Relaxed structures from a DFT study of Ti on B's site in BP (F-43m)

They can include metastable forms and reference structures, such as a clean host or a free molecule. Learned potentials proposed many of the starting structures, and made any amorphous part.

A periodic cell (B26P27Ti, charge +1), relaxed in r2SCAN:
54
Lattice="-6.8043 0 6.8043 0 6.8043 6.8043 -6.8043 6.8043 0" pbc="T T T"
B -4.566 4.569 0.004
Ti -0.473 0.48 0.528
B -6.763 4.461 2.311
B -4.461 6.761 2.314
P -3.383 3.384 3.376
P -5.652 5.653 3.391
P -7.905 7.907 3.391
B -9.067 4.535 4.534
B -4.518 4.516 4.523
B -6.779 6.781 4.531
B -2.294 6.77 4.474
B -9.054 9.056 4.51
B -4.565 0.009 4.566
B -0.005 4.569 4.567
P -5.657 3.392 5.647
P -3.394 5.656 5.646
P -10.181 7.925 5.644
P -7.921 10.183 5.644
P -7.926 5.66 5.655
P -5.658 7.927 5.655
B -4.468 2.304 6.758
B -6.781 4.528 6.785
B -2.303 4.468 6.756
B -9.055 6.795 6.796
B -4.525 6.783 6.786
B -6.793 9.056 6.796
P -7.912 3.395 7.9
P -10.183 5.655 7.918
P -5.659 5.662 7.921
P -7.926 7.927 7.923
P -3.392 7.915 7.9
P -10.2 10.201 7.929
P -5.654 10.186 7.918
P -12.178 8.081 8.085
P -8.081 12.177 8.08
B -9.055 4.512 9.057
B -6.793 6.795 9.059
B -13.567 9.092 9.092
B -9.057 9.059 9.068
B -4.511 9.057 9.056
B -11.339 11.341 9.073
B -9.088 13.571 9.09
P -7.925 5.654 10.178
P -10.194 7.927 10.205
P -5.653 7.928 10.178
P -12.469 10.241 10.233
P -7.924 10.195 10.204
P -10.238 12.472 10.233
B -11.338 9.07 11.34
B -6.772 9.098 11.278
P -8.063 8.062 12.209
P -10.238 10.24 12.461
P -12.561 12.567 12.546
B -9.094 9.096 13.554

A periodic cell (B26P27Ti, charge -1), relaxed in r2SCAN:
54
Lattice="-6.8043 0 6.8043 0 6.8043 6.8043 -6.8043 6.8043 0" pbc="T T T"
B -2.287 4.514 2.286
B -4.529 6.812 2.301
B -6.803 9.067 2.3
P -3.424 3.374 3.405
P -5.688 5.668 3.393
P -7.947 7.92 3.395
B -4.553 4.535 4.535
B -6.815 6.795 4.549
B -9.068 9.051 4.535
B -9.086 4.532 4.562
B -2.302 6.788 4.555
B -4.546 9.064 4.56
B -6.825 11.302 4.551
P -5.661 3.477 5.718
P -3.42 5.648 5.674
P -7.95 5.663 5.685
P -5.685 7.927 5.678
P -10.106 7.966 5.737
P -7.968 10.191 5.676
Ti -5.732 1.064 5.751
B -6.825 4.533 6.842
B -9.068 6.785 6.849
B -4.552 6.788 6.818
B -6.823 9.061 6.819
B -2.294 9.054 6.819
B -9.086 11.333 6.826
B -4.545 11.313 6.815
B -11.239 9.154 6.883
P -7.952 3.373 7.949
P -10.228 5.657 7.948
P -3.409 7.922 7.944
P -5.685 10.203 7.943
P -7.946 12.482 7.9
P -5.689 5.656 7.95
P -7.957 7.927 7.953
P -12.45 7.962 8.011
P -10.183 10.242 7.982
B -6.849 6.769 9.063
B -9.076 9.069 9.107
B -4.549 9.057 9.051
B -11.357 11.342 9.111
B -6.828 11.349 9.065
B -9.077 13.586 9.076
P -5.718 7.92 10.07
P -7.963 5.645 10.226
P -10.209 7.928 10.233
P -12.491 10.198 10.229
P -7.943 10.231 10.199
P -10.204 12.476 10.211
B -6.877 9.064 11.249
B -4.565 6.739 11.277
P -8.038 7.884 12.528
P -10.213 10.194 12.494
P -12.538 12.352 12.52

A periodic cell (B26P27Ti, charge -1, atomic moments summing to 1.2 μB), relaxed in r2SCAN:
54
Lattice="-6.8043 0 6.8043 0 6.8043 6.8043 -6.8043 6.8043 0" pbc="T T T"
B -2.283 4.521 2.288
B -4.532 6.801 2.307
B -6.81 9.075 2.307
P -3.42 3.386 3.409
P -5.686 5.66 3.398
P -7.95 7.925 3.4
B -4.543 4.545 4.541
B -6.815 6.795 4.55
B -9.063 9.066 4.541
B -2.308 6.788 4.554
B -4.547 9.063 4.556
B -6.821 11.307 4.557
P -5.68 3.497 5.686
P -7.952 5.66 5.68
P -3.413 5.65 5.68
P -10.115 7.926 5.686
P -5.683 7.927 5.679
P -7.959 10.197 5.679
Ti -5.761 1.044 5.774
B -6.834 4.544 6.838
B -9.067 6.779 6.84
B -4.549 6.791 6.82
B -6.818 9.062 6.82
B -2.3 9.069 6.813
B -9.084 11.33 6.83
B -4.538 11.311 6.811
B -11.283 9.137 6.865
P -7.952 3.38 7.948
P -10.227 5.658 7.95
P -3.407 7.925 7.945
P -5.684 10.203 7.945
P -7.939 12.472 7.917
P -5.687 5.658 7.95
P -12.477 7.935 8.047
P -7.953 7.927 7.951
P -10.194 10.22 7.967
B -6.837 6.776 9.078
B -9.083 9.059 9.098
B -4.544 9.065 9.067
B -11.358 11.332 9.097
B -6.828 11.342 9.073
B -9.071 13.587 9.073
P -5.693 7.916 10.111
P -7.958 5.653 10.232
P -10.215 7.92 10.227
P -12.495 10.2 10.228
P -7.946 10.222 10.19
P -10.194 12.467 10.19
B -6.893 9.101 11.293
B -11.307 13.54 11.289
B -9.085 11.329 11.358
P -8.06 7.917 12.485
P -10.218 10.195 12.49
P -12.507 12.361 12.502

A periodic cell (B26P27Ti, charge -3), relaxed in r2SCAN:
54
Lattice="-6.8043 0 6.8043 0 6.8043 6.8043 -6.8043 6.8043 0" pbc="T T T"
B -4.538 4.561 0.08
B -4.55 2.281 2.273
B -6.835 4.539 2.295
B -2.279 4.553 2.277
B -9.04 6.805 2.257
B -6.803 9.037 2.252
P -3.408 3.412 3.404
P -5.68 5.684 3.399
P -7.942 7.944 3.389
B -4.475 0.091 4.52
B -0.093 4.482 4.512
B -2.301 6.827 4.546
B -6.823 2.289 4.552
B -4.549 4.547 4.556
B -9.074 4.553 4.561
B -6.814 6.815 4.554
B -9.078 9.078 4.565
B -4.555 9.08 4.56
P -5.676 3.4 5.683
P -7.944 5.686 5.688
P -3.41 5.678 5.677
P -5.688 7.949 5.684
P -10.211 7.972 5.688
P -7.972 10.219 5.685
B -6.811 4.54 6.828
B -9.087 6.822 6.836
B -4.544 6.816 6.826
B -11.332 9.096 6.85
B -6.82 9.095 6.832
B -9.102 11.339 6.846
P -7.948 3.388 7.94
P -12.45 7.922 7.941
P -3.39 7.951 7.94
P -10.222 10.226 7.945
P -5.686 10.24 7.95
P -7.931 12.456 7.942
P -10.227 5.689 7.96
P -5.684 5.68 7.957
P -7.951 7.955 7.959
B -4.55 4.548 9.099
B -11.333 6.844 9.108
B -6.814 6.817 9.116
B -9.089 9.091 9.106
P -7.958 5.677 10.229
P -10.219 7.948 10.228
P -5.675 7.955 10.228
P -12.527 10.175 10.185
P -7.939 10.22 10.225
P -10.176 12.519 10.188
P -11.956 11.944 11.875
P -7.976 7.971 12.435
P -10.218 10.219 12.506
Ti -13.184 13.198 13.125
B -9.076 9.077 13.59

A periodic cell (B26P27Ti, charge -3, atomic moments summing to 1.2 μB), relaxed in r2SCAN:
54
Lattice="-6.8043 0 6.8043 0 6.8043 6.8043 -6.8043 6.8043 0" pbc="T T T"
B -4.515 4.516 0.064
B -6.836 4.54 2.303
B -9.047 6.802 2.265
B -4.539 6.836 2.302
B -6.801 9.051 2.266
P -3.409 3.411 3.405
P -5.684 5.684 3.404
P -7.945 7.948 3.391
B -4.488 0.094 4.517
B -0.094 4.491 4.52
B -9.073 4.549 4.558
B -4.549 4.551 4.552
B -6.817 6.818 4.551
B -9.079 9.082 4.566
B -4.55 9.073 4.558
P -5.677 3.405 5.676
P -7.949 5.687 5.682
P -3.403 5.679 5.677
P -10.226 7.968 5.683
P -5.688 7.95 5.682
P -7.967 10.228 5.684
B -6.814 4.543 6.822
B -9.094 6.826 6.826
B -4.541 6.816 6.823
B -11.337 9.1 6.845
B -6.826 9.096 6.827
B -9.098 11.337 6.846
P -7.943 3.389 7.94
P -10.236 5.689 7.944
P -3.387 7.946 7.94
P -10.227 10.227 7.941
P -5.689 10.239 7.944
P -7.949 12.448 7.95
P -5.681 5.683 7.953
P -12.449 7.956 7.953
P -7.957 7.958 7.95
B -9.083 4.555 9.074
B -4.551 4.551 9.098
B -6.82 6.821 9.102
B -9.092 9.092 9.097
B -4.552 9.086 9.073
P -7.964 5.681 10.218
P -10.221 7.941 10.217
P -5.679 7.966 10.216
P -12.522 10.189 10.201
P -7.942 10.222 10.216
P -10.185 12.52 10.196
B -9.095 6.838 11.343
B -6.835 9.098 11.343
P -11.947 11.948 11.906
P -7.946 7.95 12.436
P -10.195 10.195 12.507
Ti -13.168 13.181 13.218
B -9.055 9.06 13.593

A periodic cell (B26P27Ti, charge -2, atomic moments summing to 1.7 μB), relaxed in r2SCAN:
54
Lattice="-6.8043 0 6.8043 0 6.8043 6.8043 -6.8043 6.8043 0" pbc="T T T"
B -2.284 4.521 2.286
B -4.535 6.797 2.314
B -6.811 9.074 2.312
P -3.426 3.381 3.412
P -5.687 5.657 3.399
P -7.953 7.925 3.399
B -4.55 4.537 4.546
B -9.074 9.061 4.545
B -6.817 6.795 4.551
B -2.309 6.788 4.552
B -4.549 9.062 4.556
B -6.82 11.301 4.551
P -5.688 3.475 5.677
P -3.415 5.648 5.677
P -7.952 5.659 5.684
P -10.139 7.925 5.678
P -5.684 7.927 5.684
P -7.962 10.197 5.676
Ti -5.748 1.057 5.759
B -6.826 4.536 6.837
B -9.075 6.785 6.836
B -4.549 6.789 6.822
B -6.822 9.062 6.821
B -2.301 9.067 6.815
B -9.074 11.34 6.833
B -4.542 11.308 6.814
B -11.284 9.132 6.915
P -3.409 7.927 7.948
P -5.685 10.204 7.947
P -7.922 12.498 7.894
P -7.951 3.377 7.951
P -10.232 5.659 7.951
P -5.687 5.657 7.953
P -7.954 7.923 7.952
P -10.181 10.233 7.955
P -12.432 7.982 8.068
B -6.832 6.779 9.082
B -9.083 9.063 9.094
B -4.553 9.059 9.075
B -11.351 11.332 9.093
B -6.835 11.349 9.066
B -9.067 13.582 9.069
P -5.695 7.916 10.14
P -7.959 5.651 10.227
P -10.214 7.918 10.224
P -12.496 10.2 10.223
P -7.949 10.223 10.187
P -10.191 12.467 10.187
B -6.921 9.109 11.296
B -11.309 13.492 11.294
B -9.084 11.33 11.359
P -8.064 7.933 12.466
P -10.217 10.196 12.493
P -12.475 12.348 12.46

A periodic cell (B26P27Ti, atomic moments summing to 0.6 μB), relaxed in r2SCAN:
54
Lattice="-6.8043 0 6.8043 0 6.8043 6.8043 -6.8043 6.8043 0" pbc="T T T"
Ti -0.661 0.625 0.61
B -4.501 2.253 2.247
B -6.761 4.461 2.312
B -4.469 6.774 2.309
P -3.378 3.383 3.378
P -5.645 5.65 3.391
P -7.905 7.91 3.406
B -9.066 4.534 4.537
B -4.51 4.518 4.534
B -6.775 6.778 4.535
B -9.056 9.057 4.523
B -4.575 0.005 4.577
B -0.001 4.576 4.575
P -5.647 3.384 5.653
P -7.925 5.659 5.66
P -3.379 5.654 5.654
P -10.191 7.929 5.658
P -5.656 7.928 5.658
P -7.924 10.193 5.657
B -6.774 4.524 6.788
B -9.056 6.796 6.8
B -4.522 6.778 6.786
B -11.285 9.097 6.794
B -6.791 9.058 6.801
B -9.095 11.285 6.795
P -7.902 3.395 7.899
P -10.192 5.658 7.921
P -5.654 5.657 7.924
P -7.928 7.932 7.928
P -3.392 7.905 7.895
P -10.202 10.202 7.931
P -5.649 10.191 7.922
P -12.246 8.026 8.061
P -8.028 12.218 8.083
B -9.055 4.51 9.052
B -6.79 6.795 9.059
B -13.556 9.096 9.114
B -9.058 9.065 9.074
B -11.336 11.339 9.083
B -9.097 13.556 9.116
P -7.926 5.655 10.179
P -10.201 7.925 10.199
P -5.647 7.93 10.176
P -12.476 10.243 10.239
P -7.914 10.202 10.2
P -10.243 12.477 10.245
B -9.099 6.781 11.274
B -11.337 9.073 11.341
B -6.767 9.102 11.266
P -8.06 8.082 12.175
P -10.242 10.248 12.465
P -12.588 12.591 12.566
B -9.095 9.102 13.521
B -11.387 11.39 13.603

A periodic cell (B26P27Ti, charge +2, atomic moments summing to 0.7 μB), relaxed in r2SCAN:
54
Lattice="-6.8043 0 6.8043 0 6.8043 6.8043 -6.8043 6.8043 0" pbc="T T T"
B -4.565 4.567 0.003
Ti -0.458 0.465 0.546
P -3.384 3.385 3.377
P -5.656 5.655 3.389
P -7.902 7.906 3.391
B -2.25 2.251 4.496
B -4.52 4.519 4.51
B -6.779 6.782 4.522
B -2.293 6.767 4.474
B -4.571 0.011 4.565
B -0.007 4.573 4.565
P -5.657 3.401 5.645
P -3.402 5.656 5.644
P -10.176 7.925 5.646
P -7.923 10.177 5.646
P -7.926 5.661 5.657
P -5.659 7.928 5.657
B -4.465 2.31 6.735
B -2.308 4.466 6.734
B -6.781 4.53 6.777
B -9.054 6.795 6.788
B -4.528 6.783 6.777
B -6.793 9.055 6.788
P -7.906 3.397 7.905
P -10.178 5.654 7.921
P -5.661 5.664 7.925
P -7.926 7.927 7.925
P -3.394 7.91 7.904
P -10.201 10.202 7.947
P -5.653 10.18 7.922
P -12.153 8.121 8.097
P -8.119 12.157 8.09
B -9.053 4.51 9.054
B -4.539 4.542 9.071
B -11.267 6.763 9.101
B -6.794 6.796 9.054
B -13.561 9.098 9.086
B -9.054 9.056 9.063
B -4.51 9.055 9.053
B -6.766 11.269 9.098
B -9.094 13.567 9.084
P -7.925 5.655 10.181
P -10.193 7.931 10.214
P -5.654 7.928 10.182
P -12.465 10.246 10.248
P -7.927 10.194 10.213
P -10.243 12.468 10.248
B -11.333 9.073 11.338
B -6.771 9.096 11.28
B -9.07 11.334 11.337
P -8.057 8.054 12.221
P -10.234 10.237 12.475
P -12.562 12.567 12.566
B -9.085 9.086 13.555

A periodic cell (B63P64Ti, charge +1), relaxed in r2SCAN:
128
Lattice="-9.0723 0 9.0723 0 9.0723 9.0723 -9.0723 9.0723 0" pbc="T T T"
B -4.557 4.557 0.004
B -6.843 6.843 0.021
Ti -0.497 0.505 0.496
B -4.528 2.266 2.268
B -6.799 4.529 2.271
B -2.267 4.529 2.268
B -9.051 6.726 2.339
B -4.529 6.8 2.272
B -6.725 9.053 2.339
P -3.398 3.399 3.399
P -5.667 5.667 3.401
P -7.932 7.933 3.417
P -10.188 10.189 3.407
B -6.799 2.272 4.529
B -2.267 2.266 4.528
B -9.067 4.537 4.538
B -4.534 4.535 4.534
B -6.799 6.799 4.541
B -2.272 6.8 4.529
B -9.063 9.064 4.545
B -4.537 9.068 4.538
B -4.556 0.001 4.557
B -0.003 4.557 4.557
B -11.345 6.803 4.551
B -6.804 11.347 4.551
P -5.666 3.401 5.667
P -7.938 5.671 5.671
P -3.401 5.667 5.668
P -10.208 7.938 5.678
P -5.671 7.937 5.672
P -12.473 10.203 5.669
P -7.938 10.208 5.678
P -10.205 12.472 5.669
B -9.05 2.339 6.726
B -2.339 9.053 6.725
B -6.847 0.019 6.848
B -4.528 2.272 6.8
B -6.798 4.542 6.799
B -2.271 4.529 6.8
B -11.346 4.551 6.803
B -13.628 6.819 6.819
B -9.07 6.806 6.805
B -4.541 6.798 6.799
B -0.021 6.844 6.844
B -11.341 9.075 6.808
B -6.805 9.072 6.805
B -9.074 11.342 6.808
B -4.55 11.347 6.804
B -6.819 13.628 6.819
P -7.931 3.417 7.932
P -10.208 5.679 7.937
P -5.671 5.671 7.939
P -12.478 7.943 7.942
P -7.939 7.94 7.939
P -3.416 7.932 7.933
P -14.731 10.212 7.936
P -10.207 10.207 7.941
P -5.678 10.208 7.939
P -12.474 12.474 7.939
P -7.943 12.477 7.943
P -10.213 14.731 7.936
B -6.726 2.338 9.05
B -9.062 4.548 9.062
B -4.537 4.537 9.069
B -2.338 6.727 9.05
B -11.341 6.809 9.074
B -6.805 6.807 9.071
B -13.605 9.078 9.079
B -9.073 9.074 9.073
B -4.545 9.064 9.064
B -11.341 11.342 9.074
B -6.808 11.342 9.075
B -9.078 13.607 9.078
P -10.188 3.412 10.188
P -12.472 5.67 10.204
P -7.937 5.679 10.208
P -14.73 7.936 10.214
P -10.206 7.941 10.207
P -5.677 7.938 10.209
P -12.472 10.21 10.21
P -7.94 10.207 10.207
P -3.408 10.189 10.188
P -14.712 12.514 10.21
P -10.209 12.473 10.21
P -5.668 12.472 10.205
P -12.513 14.711 10.21
P -7.935 14.731 10.213
P -16.718 10.362 10.361
P -10.36 16.717 10.36
B -6.803 4.551 11.346
B -9.074 6.808 11.341
B -4.55 6.803 11.346
B -11.341 9.074 11.341
B -6.808 9.074 11.342
B -13.603 11.347 11.345
B -9.073 11.342 11.341
B -11.345 13.604 11.345
B -18.108 11.366 11.363
B -11.363 18.108 11.362
P -10.204 5.67 12.472
P -12.473 7.938 12.473
P -7.942 7.942 12.478
P -14.71 10.213 12.515
P -10.209 10.21 12.472
P -5.669 10.203 12.474
P -17.004 12.505 12.504
P -12.48 12.482 12.481
P -7.938 12.474 12.474
P -10.21 14.71 12.515
P -14.755 14.755 12.493
P -12.503 17.003 12.503
B -6.818 6.819 13.629
B -9.078 9.078 13.606
B -11.345 11.347 13.603
B -13.617 13.617 13.617
P -10.213 7.936 14.731
P -12.514 10.213 14.711
P -7.935 10.212 14.731
P -10.211 12.514 14.712
P -14.755 12.493 14.755
P -17.026 14.773 14.773
P -12.493 14.755 14.755
P -14.774 17.027 14.775
P -10.361 10.362 16.719
P -12.504 12.505 17.004
P -14.772 14.772 17.027
P -17.11 17.105 17.112
B -11.364 11.366 18.108

A periodic cell (B63P64Ti, atomic moments summing to 0.6 μB), relaxed in r2SCAN:
128
Lattice="-9.0723 0 9.0723 0 9.0723 9.0723 -9.0723 9.0723 0" pbc="T T T"
B -6.857 6.862 0.016
Ti -0.622 0.634 0.555
B -4.522 2.267 2.263
B -6.796 4.531 2.268
B -2.263 4.522 2.261
B -9.055 6.723 2.337
P -3.394 3.397 3.398
P -5.665 5.667 3.403
P -7.927 7.93 3.41
P -10.186 10.188 3.409
B -6.798 2.273 4.527
B -2.264 2.266 4.531
B -9.071 4.543 4.536
B -4.531 4.534 4.534
B -6.798 6.801 4.544
B -9.059 9.062 4.542
B -4.539 9.075 4.537
B -11.344 6.804 4.551
B -13.629 9.072 4.559
B -6.8 11.348 4.551
P -5.665 3.401 5.668
P -7.936 5.67 5.673
P -3.398 5.667 5.668
P -10.205 7.939 5.676
P -5.667 7.938 5.673
P -12.474 10.205 5.671
P -7.936 10.208 5.676
P -10.204 12.476 5.671
B -9.054 2.341 6.718
B -6.798 4.538 6.804
B -11.346 4.553 6.802
B -13.63 6.822 6.819
B -9.068 6.807 6.805
B -4.536 6.8 6.803
B -11.339 9.075 6.808
B -6.803 9.073 6.806
B -13.603 11.343 6.806
B -9.072 11.343 6.808
B -4.549 11.35 6.803
B -11.339 13.606 6.805
B -6.819 13.633 6.819
B -6.854 0.017 6.852
B -0.014 6.857 6.851
P -7.93 3.406 7.936
P -10.206 5.678 7.937
P -5.668 5.67 7.94
P -12.478 7.945 7.944
P -7.937 7.94 7.94
P -3.404 7.933 7.934
P -14.739 10.214 7.942
P -10.207 10.209 7.941
P -5.674 10.209 7.938
P -12.474 12.478 7.942
P -7.942 12.48 7.944
P -10.211 14.743 7.942
B -9.056 4.548 9.06
B -4.535 4.541 9.078
B -13.636 4.567 9.071
B -11.339 6.809 9.074
B -6.802 6.807 9.071
B -13.607 9.079 9.08
B -9.072 9.075 9.073
B -4.542 9.061 9.061
B -11.34 11.345 9.076
B -6.805 11.343 9.074
B -15.812 11.396 9.073
B -9.076 13.611 9.079
B -11.392 15.818 9.073
P -10.177 3.409 10.18
P -12.471 5.668 10.204
P -7.933 5.678 10.207
P -14.732 7.937 10.216
P -10.206 7.942 10.208
P -5.673 7.938 10.207
P -12.473 10.213 10.211
P -7.939 10.209 10.208
P -3.405 10.182 10.184
P -14.717 12.509 10.211
P -10.208 12.478 10.211
P -5.665 12.474 10.204
P -12.503 14.722 10.211
P -7.935 14.736 10.216
P -16.752 10.313 10.357
P -10.307 16.762 10.351
B -6.801 4.551 11.349
B -13.599 6.799 11.341
B -9.072 6.808 11.34
B -4.547 6.805 11.348
B -11.341 9.076 11.341
B -6.805 9.075 11.34
B -13.605 11.348 11.348
B -9.073 11.345 11.341
B -11.344 13.609 11.347
B -15.789 9.058 11.411
B -18.092 11.366 11.376
B -11.364 18.097 11.374
P -10.203 5.667 12.47
P -12.475 7.94 12.474
P -7.941 7.944 12.478
P -14.711 10.21 12.513
P -10.209 10.213 12.473
P -5.665 10.204 12.472
P -17.005 12.505 12.505
P -12.479 12.483 12.48
P -7.937 12.478 12.474
P -10.206 14.715 12.511
P -14.753 14.757 12.494
P -12.501 17.007 12.506
B -9.071 4.561 13.632
B -11.342 6.8 13.599
B -6.817 6.821 13.631
B -9.077 9.08 13.605
B -11.345 11.349 13.606
B -13.615 13.619 13.618
P -10.213 7.937 14.73
P -12.515 10.209 14.71
P -7.934 10.214 14.73
P -10.204 12.519 14.71
P -14.754 12.495 14.756
P -17.03 14.78 14.778
P -12.491 14.758 14.756
P -14.778 17.033 14.778
B -11.411 9.057 15.789
P -10.37 10.371 16.693
P -12.51 12.515 17.006
P -14.782 14.785 17.031
P -17.135 17.138 17.128
B -11.373 11.374 18.078

A periodic cell (B26P27Ti, charge +1), relaxed in HSE06:
54
Lattice="-6.8043 0 6.8043 0 6.8043 6.8043 -6.8043 6.8043 0" pbc="T T T"
Ti -0.467 0.469 0.521
B -6.76 4.457 2.314
B -4.455 6.756 2.317
P -3.383 3.384 3.376
P -5.656 5.655 3.393
P -7.904 7.907 3.394
B -6.769 2.296 4.473
B -9.07 4.535 4.536
B -4.518 4.518 4.522
B -6.78 6.783 4.537
B -2.297 6.766 4.472
B -9.055 9.057 4.511
P -5.659 3.397 5.648
P -3.397 5.657 5.648
P -10.182 7.919 5.639
P -7.917 10.184 5.639
P -7.928 5.659 5.656
P -5.658 7.93 5.657
B -4.465 2.305 6.752
B -6.783 4.53 6.788
B -2.303 4.465 6.753
B -9.057 6.795 6.797
B -4.527 6.785 6.788
B -6.794 9.058 6.797
P -7.913 3.395 7.901
P -10.185 5.649 7.913
P -5.659 5.662 7.922
P -7.925 7.926 7.921
P -3.393 7.916 7.9
P -10.201 10.203 7.931
P -5.649 10.187 7.914
P -12.165 8.084 8.089
P -8.083 12.169 8.084
B -9.055 4.514 9.058
B -6.793 6.795 9.059
B -13.567 9.086 9.088
B -9.055 9.058 9.065
B -4.513 9.057 9.058
B -11.339 11.342 9.076
B -9.083 13.574 9.087
P -7.921 5.652 10.18
P -10.193 7.931 10.205
P -5.652 7.924 10.18
P -12.473 10.237 10.229
P -7.927 10.195 10.204
P -10.234 12.476 10.229
B -11.338 9.073 11.341
B -4.57 6.803 11.373
B -13.602 11.377 11.374
P -8.067 8.065 12.199
P -10.236 10.238 12.466
P -12.578 12.585 12.56
B -9.091 9.093 13.556
B -11.377 11.379 13.6

A periodic cell (B26P27Ti, net moment 1 μB), relaxed in HSE06:
54
Lattice="-6.8043 0 6.8043 0 6.8043 6.8043 -6.8043 6.8043 0" pbc="T T T"
Ti -0.646 0.607 0.581
B -6.756 4.452 2.311
B -4.465 6.77 2.307
P -3.374 3.38 3.376
P -5.643 5.647 3.388
P -7.9 7.905 3.399
B -9.062 4.531 4.532
B -4.506 4.514 4.53
B -6.772 6.775 4.532
B -9.05 9.051 4.519
P -5.645 3.38 5.649
P -7.92 5.654 5.655
P -3.376 5.651 5.65
P -10.188 7.922 5.65
P -5.652 7.923 5.654
P -7.918 10.188 5.651
B -6.771 4.52 6.784
B -9.053 6.791 6.795
B -4.518 6.775 6.783
B -11.28 9.092 6.787
B -6.787 9.053 6.796
B -9.09 11.28 6.79
P -7.899 3.39 7.894
P -10.189 5.652 7.915
P -5.651 5.654 7.919
P -7.924 7.925 7.922
P -3.385 7.901 7.891
P -10.197 10.197 7.927
P -5.644 10.186 7.915
P -12.24 8.023 8.058
P -8.022 12.205 8.085
B -9.051 4.506 9.048
B -4.496 9.053 9.048
B -6.786 6.791 9.055
B -13.555 9.091 9.108
B -9.055 9.057 9.068
B -11.332 11.336 9.077
B -9.088 13.553 9.111
P -7.921 5.65 10.176
P -10.196 7.921 10.197
P -5.642 7.924 10.172
P -12.473 10.239 10.233
P -7.912 10.194 10.196
P -10.238 12.475 10.238
B -9.095 6.777 11.271
B -11.335 9.069 11.337
B -6.761 9.098 11.26
B -13.601 11.378 11.377
B -11.379 13.602 11.379
P -8.057 8.084 12.166
P -10.239 10.244 12.46
P -12.596 12.596 12.57
B -9.093 9.102 13.519
B -11.387 11.389 13.592

A periodic cell (B26P27Ti, charge -1, net moment 2 μB), relaxed in HSE06:
54
Lattice="-6.8043 0 6.8043 0 6.8043 6.8043 -6.8043 6.8043 0" pbc="T T T"
B -2.281 4.524 2.287
B -4.531 6.805 2.307
B -6.807 9.074 2.308
P -3.42 3.384 3.41
P -5.687 5.661 3.395
P -7.95 7.923 3.397
B -4.546 4.543 4.543
B -6.815 6.795 4.55
B -9.066 9.061 4.545
B -2.308 6.79 4.556
B -4.547 9.063 4.557
B -6.819 11.305 4.561
P -5.685 3.48 5.686
P -3.412 5.649 5.682
P -7.951 5.661 5.68
P -10.132 7.921 5.687
P -5.683 7.926 5.679
P -7.961 10.199 5.682
Ti -5.77 1.033 5.785
B -6.835 4.54 6.837
B -9.069 6.78 6.839
B -4.549 6.792 6.82
B -6.817 9.062 6.819
B -2.301 9.068 6.811
B -9.079 11.334 6.838
B -4.538 11.31 6.808
B -11.285 9.136 6.875
P -7.952 3.375 7.948
P -10.231 5.659 7.948
P -5.687 5.659 7.949
P -7.951 7.928 7.95
P -3.404 7.922 7.946
P -5.686 10.206 7.945
P -7.919 12.494 7.894
P -12.476 7.937 8.041
P -10.188 10.227 7.964
B -6.838 6.776 9.081
B -9.081 9.06 9.099
B -4.546 9.063 9.067
B -11.359 11.332 9.098
B -6.834 11.352 9.064
B -9.064 13.58 9.068
P -5.694 7.916 10.125
P -7.958 5.653 10.239
P -10.213 7.919 10.228
P -12.496 10.2 10.228
P -7.942 10.23 10.182
P -10.188 12.469 10.184
B -6.903 9.101 11.294
B -11.309 13.53 11.29
B -9.084 11.33 11.358
P -8.055 7.922 12.482
P -10.217 10.195 12.491
P -12.502 12.365 12.498

A periodic cell (B26P27Ti, charge -3, net moment 2 μB), relaxed in HSE06:
54
Lattice="-6.8043 0 6.8043 0 6.8043 6.8043 -6.8043 6.8043 0" pbc="T T T"
B -4.512 4.514 0.061
B -9.044 6.804 2.26
B -6.805 9.05 2.261
P -3.412 3.413 3.408
P -5.685 5.686 3.397
P -7.945 7.947 3.393
B -4.48 0.093 4.516
B -0.094 4.483 4.518
B -9.078 4.551 4.556
B -4.552 4.555 4.556
B -6.816 6.817 4.553
B -9.08 9.081 4.569
B -4.552 9.08 4.556
P -5.679 3.401 5.678
P -7.951 5.686 5.681
P -3.399 5.681 5.679
P -10.226 7.97 5.689
P -5.686 7.952 5.681
P -7.97 10.228 5.689
B -6.814 4.545 6.822
B -9.094 6.824 6.829
B -4.544 6.815 6.822
B -6.825 9.096 6.828
B -11.341 9.097 6.852
B -9.092 11.345 6.854
P -7.945 3.392 7.938
P -10.239 5.69 7.947
P -12.463 7.946 7.948
P -3.39 7.946 7.938
P -10.226 10.229 7.936
P -5.69 10.241 7.945
P -7.932 12.468 7.941
P -5.681 5.681 7.956
P -7.957 7.958 7.952
B -9.084 4.557 9.075
B -11.344 6.843 9.104
B -6.819 6.82 9.105
B -9.094 9.094 9.098
B -4.554 9.086 9.074
B -6.842 11.346 9.103
B -11.353 11.355 9.103
P -7.964 5.679 10.221
P -10.22 7.939 10.22
P -5.678 7.965 10.22
P -12.53 10.185 10.193
P -7.938 10.22 10.219
P -10.181 12.529 10.19
B -9.091 6.842 11.346
B -6.84 9.093 11.347
P -11.945 11.945 11.903
P -7.94 7.943 12.447
P -10.191 10.192 12.509
Ti -13.161 13.165 13.197
B -9.054 9.057 13.592
